Relaxed structures: Cs2Hg3Se4

One point defect at a time was put into Cs2Hg3Se4: Cs vacancy; Se-on-Hg antisite (next to 2 Se); Cs interstitial. The perfect cell has 36 atoms. Its lattice was held, and the atoms relaxed.

A neutral Cs vacancy in Cs2Hg3Se4 (C2/m), 36-atom cell, relaxed in PBEsol:
35
Lattice="3.2626 6.05 -7.2375 3.2626 6.05 7.2375 13.0505 -0.0001 0" pbc="T T T"
Se 14.528 6.772 -5.248
Se 8.366 7.626 -5.2
Se 10.988 4.279 -5.015
Se 4.735 4.456 -5.017
Hg 13.371 4.449 -4.136
Hg 13.209 8.351 -3.739
Hg 6.499 8.483 -3.702
Hg 6.658 3.706 -3.56
Hg 9.707 6.107 -3.465
Hg 3.432 6.222 -3.46
Se 11.253 7.711 -2.056
Se 14.86 4.426 -2.018
Se 4.643 7.982 -2.002
Se 8.489 4.296 -1.895
Cs 8.25 1.109 0
Cs 1.417 1.285 0
Cs 11.596 4.546 0
Cs 4.975 4.573 0
Cs 7.971 7.639 0
Cs 14.618 7.553 0
Cs 11.183 10.683 0
Se 8.489 4.296 1.895
Se 14.86 4.426 2.018
Se 4.643 7.982 2.002
Se 11.253 7.711 2.056
Hg 9.707 6.107 3.465
Hg 3.432 6.222 3.46
Hg 6.658 3.706 3.56
Hg 13.209 8.351 3.739
Hg 6.499 8.483 3.702
Hg 13.371 4.449 4.136
Se 10.988 4.279 5.015
Se 4.735 4.456 5.017
Se 14.528 6.772 5.248
Se 8.366 7.626 5.2

A neutral Se-on-Hg antisite (next to 2 Se) in Cs2Hg3Se4 (C2/m), 36-atom cell, relaxed in PBEsol:
36
Lattice="3.2626 6.05 -7.2375 3.2626 6.05 7.2375 13.0505 -0.0001 0" pbc="T T T"
Se 11.262 4.477 -5.259
Se 4.93 4.614 -5.042
Hg 9.994 6.325 -3.839
Hg 16.264 6.163 -3.658
Hg 13.063 3.721 -3.626
Hg 6.549 8.094 -3.596
Hg 13.033 8.35 -3.59
Se 6.139 3.679 -3.169
Se 8.299 4.536 -2.406
Se 15.007 4.359 -2.11
Se 4.681 7.71 -1.998
Se 11.199 7.692 -1.965
Se 14.479 10.402 -2.029
Cs 8.299 1.477 -0.149
Cs 11.564 4.547 -0.136
Cs 1.686 1.43 0.027
Cs 4.978 4.658 -0.007
Cs 14.579 7.421 0.023
Cs 17.804 10.697 0.009
Cs 8.104 7.523 0.125
Cs 11.287 10.54 0.348
Se 5.074 1.716 1.937
Se 11.402 7.357 1.877
Se 11.569 1.66 1.983
Se 8.335 4.378 2.023
Se 14.932 4.37 1.976
Se 4.708 7.685 2.05
Hg 9.891 6.042 3.543
Hg 12.933 8.532 3.543
Hg 13.077 3.947 3.59
Hg 16.252 5.992 3.609
Hg 6.511 4.088 3.686
Hg 6.467 8.116 3.791
Se 14.866 7.718 5.092
Se 4.636 4.427 5.275
Se 8.295 7.307 5.311

A neutral Cs interstitial in Cs2Hg3Se4 (C2/m), 36-atom cell, spin-polarized, relaxed in PBEsol:
37
Lattice="3.2626 6.05 -7.2375 3.2626 6.05 7.2375 13.0505 -0.0001 0" pbc="T T T"
Se 4.839 4.533 -5.277
Se 15.02 7.444 -4.984
Hg 9.739 6.295 -3.952
Hg 6.644 3.634 -3.686
Cs 13.165 4.703 -3.563
Hg 13.116 8.526 -3.565
Hg 6.648 8.496 -3.513
Hg 3.626 5.783 -3.341
Se 8.472 4.613 -2.144
Se 11.203 7.583 -2.125
Se 11.684 1.759 -1.949
Se 4.883 7.719 -1.877
Se 2.539 4.371 -1.433
Cs 8.324 1.518 -0.217
Cs 11.083 10.766 -0.206
Cs 17.977 10.751 -0.154
Cs 5.527 4.801 0.045
Cs 14.681 7.552 0.008
Cs 8.164 7.604 0.066
Cs 1.73 1.536 0.215
Cs 11.575 4.56 0.245
Se 13.987 10.612 1.51
Se 4.986 1.91 1.869
Se 11.197 7.723 1.868
Se 8.502 4.335 2.025
Se 4.903 7.803 2.01
Se 14.83 4.665 2.123
Hg 9.752 6.147 3.524
Hg 13.305 9.037 3.484
Hg 13.207 3.205 3.649
Hg 6.553 3.809 3.565
Hg 13.014 6.235 3.612
Hg 3.433 6.362 3.622
Hg 6.41 8.532 3.92
Se 11.321 4.449 5.139
Se 4.734 4.554 5.16
Se 8.537 7.736 5.183
